Relaxed structures: C4H3BrN2

Hydrostatic pressure was applied to C4H3BrN2. The atoms and the lattice relaxed at each pressure.

C4H3BrN2 (P21/c), relaxed in r2SCAN+D3(BJ):
{"group": "P2_1/c", "cell": {"a": 6.089, "b": 12.614, "c": 7.144, "beta": 117.38}, "sites": [["Br", "4e", 0.0839, 0.5555, 0.7866], ["C", "4e", 0.1534, 0.721, 0.32], ["C", "4e", 0.2637, 0.6823, 0.823], ["C", "4e", 0.4963, 0.1827, 0.652], ["C", "4e", 0.4976, 0.1373, 0.1406], ["H", "4e", 0.0318, 0.2168, 0.194], ["H", "4e", 0.3987, 0.1098, 0.6466], ["H", "4e", 0.3992, 0.0636, 0.1261], ["N", "4e", 0.2741, 0.6301, 0.3385], ["N", "4e", 0.3765, 0.2264, 0.1341]]}

C4H3BrN2 (P21/c), relaxed in r2SCAN+D4:
{"group": "P2_1/c", "cell": {"a": 6.102, "b": 12.619, "c": 7.171, "beta": 117.09}, "sites": [["Br", "4e", 0.0838, 0.5565, 0.7865], ["C", "4e", 0.1545, 0.7203, 0.3207], ["C", "4e", 0.2638, 0.683, 0.8232], ["C", "4e", 0.4968, 0.1372, 0.1393], ["C", "4e", 0.4971, 0.1831, 0.6519], ["H", "4e", 0.0302, 0.216, 0.1935], ["H", "4e", 0.398, 0.0637, 0.1241], ["H", "4e", 0.4007, 0.11, 0.647], ["N", "4e", 0.2756, 0.6296, 0.3397], ["N", "4e", 0.3767, 0.2263, 0.1334]]}

C4H3BrN2 (P21/c), relaxed in HSE06+D3(BJ):
{"group": "P2_1/c", "cell": {"a": 6.053, "b": 12.631, "c": 7.244, "beta": 116.87}, "sites": [["Br", "4e", 0.0856, 0.5551, 0.7852], ["C", "4e", 0.1523, 0.7222, 0.3208], ["C", "4e", 0.2631, 0.6815, 0.8227], ["C", "4e", 0.4961, 0.183, 0.6524], ["C", "4e", 0.499, 0.138, 0.1398], ["H", "4e", 0.0338, 0.2185, 0.1929], ["H", "4e", 0.3973, 0.1105, 0.6474], ["H", "4e", 0.4009, 0.0643, 0.1251], ["N", "4e", 0.2724, 0.6316, 0.3396], ["N", "4e", 0.3773, 0.2263, 0.1338]]}

C4H3BrN2 (P21/c), at 1 GPa, relaxed in r2SCAN+D3(BJ):
{"group": "P2_1/c", "cell": {"a": 6.02, "b": 12.278, "c": 6.814, "beta": 115.89}, "sites": [["Br", "4e", 0.0882, 0.5573, 0.7932], ["C", "4e", 0.164, 0.7144, 0.332], ["C", "4e", 0.2738, 0.6858, 0.8356], ["C", "4e", 0.4809, 0.1302, 0.1225], ["C", "4e", 0.4833, 0.185, 0.6354], ["H", "4e", 0.0231, 0.2094, 0.1837], ["H", "4e", 0.3799, 0.055, 0.1051], ["H", "4e", 0.3866, 0.1095, 0.6293], ["N", "4e", 0.2881, 0.6217, 0.3529], ["N", "4e", 0.3603, 0.2223, 0.1146]]}

C4H3BrN2 (P21/c), at 1 GPa, relaxed in rVV10:
{"group": "P2_1/c", "cell": {"a": 5.999, "b": 12.342, "c": 6.883, "beta": 116.98}, "sites": [["Br", "4e", 0.0817, 0.5525, 0.7881], ["C", "4e", 0.1562, 0.7183, 0.3244], ["C", "4e", 0.2702, 0.6825, 0.8297], ["C", "4e", 0.4842, 0.183, 0.6417], ["C", "4e", 0.4879, 0.1315, 0.1342], ["H", "4e", 0.0326, 0.2143, 0.1897], ["H", "4e", 0.3828, 0.1081, 0.6329], ["H", "4e", 0.3885, 0.0557, 0.1207], ["N", "4e", 0.2781, 0.6245, 0.3422], ["N", "4e", 0.3625, 0.2233, 0.1237]]}

C4H3BrN2 (P21/c), at 1 GPa, relaxed in r2SCAN+D4:
{"group": "P2_1/c", "cell": {"a": 6.027, "b": 12.288, "c": 6.837, "beta": 115.86}, "sites": [["Br", "4e", 0.0875, 0.5576, 0.7931], ["C", "4e", 0.1639, 0.7144, 0.3316], ["C", "4e", 0.2731, 0.6859, 0.8352], ["C", "4e", 0.4815, 0.1306, 0.123], ["C", "4e", 0.4845, 0.1848, 0.636], ["H", "4e", 0.0231, 0.2094, 0.1841], ["H", "4e", 0.3803, 0.0555, 0.1056], ["H", "4e", 0.3883, 0.1093, 0.63], ["N", "4e", 0.288, 0.6219, 0.3526], ["N", "4e", 0.3612, 0.2227, 0.1151]]}

C4H3BrN2 (P21/c), at 1 GPa, relaxed in HSE06+D3(BJ):
{"group": "P2_1/c", "cell": {"a": 5.978, "b": 12.294, "c": 6.936, "beta": 116.15}, "sites": [["Br", "4e", 0.0906, 0.5559, 0.7934], ["C", "4e", 0.164, 0.7166, 0.3304], ["C", "4e", 0.2745, 0.6841, 0.8332], ["C", "4e", 0.4813, 0.1318, 0.1272], ["C", "4e", 0.4819, 0.1842, 0.64], ["H", "4e", 0.024, 0.2122, 0.1839], ["H", "4e", 0.3804, 0.0565, 0.1108], ["H", "4e", 0.3835, 0.1093, 0.6344], ["N", "4e", 0.2873, 0.6242, 0.35], ["N", "4e", 0.36, 0.2232, 0.1204]]}

C4H3BrN2 (P21/c), at 2 GPa, relaxed in r2SCAN+D3(BJ):
{"group": "P2_1/c", "cell": {"a": 5.971, "b": 12.046, "c": 6.615, "beta": 114.73}, "sites": [["Br", "4e", 0.0808, 0.5587, 0.7913], ["C", "4e", 0.1686, 0.7103, 0.3263], ["C", "4e", 0.2742, 0.6867, 0.8316], ["C", "4e", 0.4699, 0.1292, 0.126], ["C", "4e", 0.4816, 0.1825, 0.6381], ["H", "4e", 0.0197, 0.2033, 0.191], ["H", "4e", 0.3645, 0.0538, 0.1078], ["H", "4e", 0.388, 0.1044, 0.631], ["N", "4e", 0.2982, 0.6175, 0.3479], ["N", "4e", 0.3534, 0.2246, 0.1173]]}

C4H3BrN2 (P21/c), at 2 GPa, relaxed in rVV10:
{"group": "P2_1/c", "cell": {"a": 5.955, "b": 12.18, "c": 6.715, "beta": 116.67}, "sites": [["Br", "4e", 0.0829, 0.5525, 0.7897], ["C", "4e", 0.1601, 0.7163, 0.3259], ["C", "4e", 0.2744, 0.6832, 0.8316], ["C", "4e", 0.4784, 0.1832, 0.639], ["C", "4e", 0.4814, 0.1289, 0.1317], ["H", "4e", 0.0298, 0.2121, 0.1883], ["H", "4e", 0.3768, 0.1072, 0.6298], ["H", "4e", 0.3811, 0.0522, 0.1178], ["N", "4e", 0.2831, 0.6214, 0.3441], ["N", "4e", 0.3557, 0.222, 0.1208]]}

C4H3BrN2 (P21/c), at 2 GPa, relaxed in r2SCAN+D4:
{"group": "P2_1/c", "cell": {"a": 5.974, "b": 12.056, "c": 6.634, "beta": 114.76}, "sites": [["Br", "4e", 0.08, 0.559, 0.7912], ["C", "4e", 0.168, 0.7104, 0.3261], ["C", "4e", 0.2733, 0.6867, 0.8314], ["C", "4e", 0.471, 0.1294, 0.1266], ["C", "4e", 0.4828, 0.1825, 0.6385], ["H", "4e", 0.0203, 0.2034, 0.1912], ["H", "4e", 0.3656, 0.0542, 0.1087], ["H", "4e", 0.3896, 0.1044, 0.6314], ["N", "4e", 0.2974, 0.6176, 0.3475], ["N", "4e", 0.3545, 0.2247, 0.1179]]}

C4H3BrN2 (P21/c), at 2 GPa, relaxed in HSE06+D3(BJ):
{"group": "P2_1/c", "cell": {"a": 5.93, "b": 12.105, "c": 6.74, "beta": 115.94}, "sites": [["Br", "4e", 0.0887, 0.5552, 0.7941], ["C", "4e", 0.1669, 0.7148, 0.3307], ["C", "4e", 0.277, 0.684, 0.8345], ["C", "4e", 0.4746, 0.13, 0.1259], ["C", "4e", 0.4775, 0.1831, 0.6377], ["H", "4e", 0.0224, 0.2098, 0.184], ["H", "4e", 0.372, 0.054, 0.1093], ["H", "4e", 0.3794, 0.1066, 0.6314], ["N", "4e", 0.2924, 0.6214, 0.3505], ["N", "4e", 0.3537, 0.2233, 0.1182]]}

C4H3BrN2 (P21/c), at 3 GPa, relaxed in r2SCAN+D3(BJ):
{"group": "P2_1/c", "cell": {"a": 5.929, "b": 11.885, "c": 6.477, "beta": 114.12}, "sites": [["Br", "4e", 0.0746, 0.5592, 0.789], ["C", "4e", 0.17, 0.7079, 0.3226], ["C", "4e", 0.2733, 0.6869, 0.8291], ["C", "4e", 0.4644, 0.1284, 0.1287], ["C", "4e", 0.4811, 0.1808, 0.6392], ["H", "4e", 0.0194, 0.1998, 0.1957], ["H", "4e", 0.3566, 0.0529, 0.111], ["H", "4e", 0.3892, 0.1009, 0.631], ["N", "4e", 0.3029, 0.6149, 0.3444], ["N", "4e", 0.3498, 0.226, 0.1186]]}

C4H3BrN2 (P21/c), at 3 GPa, relaxed in rVV10:
{"group": "P2_1/c", "cell": {"a": 5.92, "b": 12.053, "c": 6.591, "beta": 116.5}, "sites": [["Br", "4e", 0.0808, 0.5522, 0.7892], ["C", "4e", 0.162, 0.7151, 0.3251], ["C", "4e", 0.2758, 0.683, 0.8314], ["C", "4e", 0.4757, 0.1822, 0.6385], ["C", "4e", 0.4769, 0.1279, 0.1321], ["H", "4e", 0.0288, 0.2105, 0.1892], ["H", "4e", 0.3744, 0.1052, 0.6289], ["H", "4e", 0.3755, 0.0507, 0.1185], ["N", "4e", 0.2867, 0.6197, 0.3435], ["N", "4e", 0.3516, 0.2224, 0.1206]]}

C4H3BrN2 (P21/c), at 3 GPa, relaxed in r2SCAN+D4:
{"group": "P2_1/c", "cell": {"a": 5.932, "b": 11.889, "c": 6.494, "beta": 114.18}, "sites": [["Br", "4e", 0.0746, 0.5594, 0.7893], ["C", "4e", 0.1698, 0.7081, 0.3226], ["C", "4e", 0.2731, 0.6869, 0.829], ["C", "4e", 0.4651, 0.1286, 0.129], ["C", "4e", 0.4817, 0.1808, 0.6396], ["H", "4e", 0.0195, 0.2, 0.1955], ["H", "4e", 0.3574, 0.0531, 0.1114], ["H", "4e", 0.3899, 0.1009, 0.6316], ["N", "4e", 0.3024, 0.615, 0.3443], ["N", "4e", 0.3505, 0.2261, 0.1192]]}

C4H3BrN2 (P21/c), at 3 GPa, relaxed in HSE06+D3(BJ):
{"group": "P2_1/c", "cell": {"a": 5.892, "b": 11.948, "c": 6.587, "beta": 115.58}, "sites": [["Br", "4e", 0.0848, 0.5547, 0.7919], ["C", "4e", 0.1686, 0.7133, 0.3285], ["C", "4e", 0.2775, 0.6837, 0.8329], ["C", "4e", 0.4697, 0.1291, 0.1273], ["C", "4e", 0.4757, 0.1815, 0.6384], ["H", "4e", 0.0218, 0.2077, 0.1866], ["H", "4e", 0.3653, 0.0526, 0.1106], ["H", "4e", 0.3783, 0.1037, 0.6315], ["N", "4e", 0.2964, 0.6193, 0.3486], ["N", "4e", 0.3497, 0.2242, 0.1189]]}
